Relaxed structures: Cd5Se2Te3

Shear strain was applied to Cd5Se2Te3 between [110] and [001]. The strain is the decrease of the right angle between them, in hundredths of a radian. Indices refer to the conventional cell of the ordered crystal (I-4m2). On the cubic axes of the simpler crystal in which Se and Te aren't told apart, [001] is of the type <100> and [110] is of the type <100>. Only the atoms relaxed in the strained cells.

Cd5Se2Te3 (I-4m2), +1.2% shear strain between [110] and [001], relaxed in PBEsol:
{"group": "C2", "cell": {"a": 6.341, "b": 6.341, "c": 16.024, "beta": 100.72}, "sites": [["Cd", "2a", 0, 0.0012, 0], ["Cd", "4c", 0.1065, 0.5013, 0.2116], ["Cd", "4c", 0.1965, 0.0012, 0.3945], ["Se", "4c", 0.0985, 0.2494, 0.697], ["Te", "2b", 0, 0.7481, 0.5], ["Te", "4c", 0.1968, 0.7484, 0.8941]]}

Cd5Se2Te3 (I-4m2), +2.4% shear strain between [110] and [001], relaxed in PBEsol:
{"group": "C2", "cell": {"a": 6.342, "b": 6.341, "c": 15.988, "beta": 100.06}, "sites": [["Cd", "2a", 0, 0.0024, 0], ["Cd", "4c", 0.1072, 0.5025, 0.2116], ["Cd", "4c", 0.1957, 0.0025, 0.3945], ["Se", "4c", 0.0985, 0.2489, 0.697], ["Te", "2b", 0, 0.7462, 0.5], ["Te", "4c", 0.1966, 0.7468, 0.8941]]}

Cd5Se2Te3 (I-4m2), +3.6% shear strain between [110] and [001], relaxed in PBEsol:
{"group": "C2", "cell": {"a": 6.342, "b": 6.341, "c": 15.952, "beta": 99.4}, "sites": [["Cd", "2a", 0, 0.0036, 0], ["Cd", "4c", 0.1078, 0.5038, 0.2116], ["Cd", "4c", 0.1951, 0.0037, 0.3945], ["Se", "4c", 0.0985, 0.2483, 0.697], ["Te", "2b", 0, 0.7443, 0.5], ["Te", "4c", 0.1964, 0.7452, 0.8941]]}
